Relaxed structures: Li2Fe2CS

One point defect at a time was put into Li2Fe2CS: Fe vacancy; O interstitial. The perfect cell has 24 atoms. Its lattice was held, and the atoms relaxed.

A neutral Fe vacancy in Li2Fe2CS (P4mm), 24-atom cell, spin-polarized, relaxed in PBEsol (VASP):
{"group": "Imm2", "cell": {"a": 7.011, "b": 7.011, "c": 10.77}, "sites": [["C", "4d", 0, 0.2298, 0.159], ["C", "4d", 0, 0.2512, 0.6635], ["Fe", "2a", 0, 0, 0.246], ["Fe", "2a", 0, 0, 0.7308], ["Fe", "2b", 0, 0.5, 0.7335], ["Fe", "8e", 0.2463, 0.2478, 0.237], ["Li", "4c", 0.1891, 0.5, 0.0841], ["Li", "4c", 0.2309, 0, 0.0686], ["Li", "4d", 0, 0.2351, 0.9264], ["Li", "4d", 0, 0.2512, 0.4422], ["S", "4c", 0.2444, 0.5, 0.3495], ["S", "4c", 0.245, 0.5, 0.8583]]}

A neutral O interstitial in Li2Fe2CS (P4mm), 24-atom cell, relaxed in PBEsol (VASP):
25
Lattice="0 7.0115 0 -7.0115 0 0 3.5057 3.5057 5.385" pbc="T T T"
Fe -6.878 1.692 0.082
Fe -1.628 6.945 0.111
S 0.073 3.509 1.138
S -3.464 7.001 1.133
S 0.233 6.856 1.169
S -3.761 3.819 1.59
Li -2.114 2.183 1.91
Li -4.987 1.669 2.082
Li -1.604 5.047 2.115
Li -5.346 5.464 2.434
Li -0.585 7.719 3.011
Li 0.388 3.32 3.469
Li -3.22 6.778 3.461
Li -3.577 3.602 3.698
O 0.177 6.901 4.333
C -1.719 8.771 4.363
C -1.761 5.179 4.471
C 1.897 8.839 4.482
C 1.994 5.068 4.583
Fe 0.135 5.175 5.043
Fe 1.902 6.935 5.039
Fe -1.624 3.443 5.19
Fe -3.387 8.696 5.218
Fe -1.594 6.948 5.262
Fe 0.13 8.671 5.266
